Relaxed structures: Pb2HfTiO6

In Pb2HfTiO6, every Ti atom was replaced by Zr or Sn. Each began in the structure of Pb2HfTiO6, and the atoms and the lattice relaxed within its symmetry.

Pb2HfZrO6 (P4/mmm), held on the lattice of Pb2HfTiO6, relaxed in PBEsol:
{"group": "P4/mmm", "cell": {"a": 4.041, "c": 7.992}, "sites": [["Hf", "1d", 0.5, 0.5, 0.5], ["O", "2e", 0, 0.5, 0.5], ["O", "2f", 0, 0.5, 0], ["O", "2h", 0.5, 0.5, 0.2508], ["Pb", "2g", 0, 0, 0.2503], ["Zr", "1c", 0.5, 0.5, 0]]}
